Relaxed structures: Cu2S

In Cu2S, every Cu atom was replaced by Li or Ag. Each began in the structure of Cu2S, and the atoms and the lattice relaxed within its symmetry.

Li2S (Fm-3m), relaxed in r2SCAN (our DFT code):
{"group": "Fm-3m", "cell": {"a": 5.691}, "sites": [["Li", "8c", 0.25, 0.25, 0.25], ["S", "4a", 0, 0, 0]]}

Li2S (Fm-3m), relaxed in r2SCAN+D4 (our DFT code):
{"group": "Fm-3m", "cell": {"a": 5.671}, "sites": [["Li", "8c", 0.25, 0.25, 0.25], ["S", "4a", 0, 0, 0]]}

Ag2S (P43212), relaxed in r2SCAN (our DFT code):
{"group": "P4_32_12", "cell": {"a": 4.501, "c": 11.926}, "sites": [["Ag", "8b", 0.0721, 0.5798, 0.3318], ["S", "4a", 0.069, 0.069, 0]]}

Ag2S (P43212), relaxed in PBEsol (our DFT code):
{"group": "P4_32_12", "cell": {"a": 4.458, "c": 11.576}, "sites": [["Ag", "8b", 0.0689, 0.4201, 0.5814], ["S", "4a", 0.0782, 0.0782, 0]]}

Ag2S (P43212), relaxed in r2SCAN+D4 (our DFT code):
{"group": "P4_32_12", "cell": {"a": 4.485, "c": 11.81}, "sites": [["Ag", "8b", 0.0738, 0.5766, 0.3319], ["S", "4a", 0.0713, 0.0713, 0]]}

Ag2S (P43212), relaxed in LDA (SIESTA):
{"group": "P4_32_12", "cell": {"a": 4.432, "c": 11.47}, "sites": [["Ag", "8b", 0.0662, 0.4192, 0.5812], ["S", "4a", 0.0814, 0.0814, 0]]}
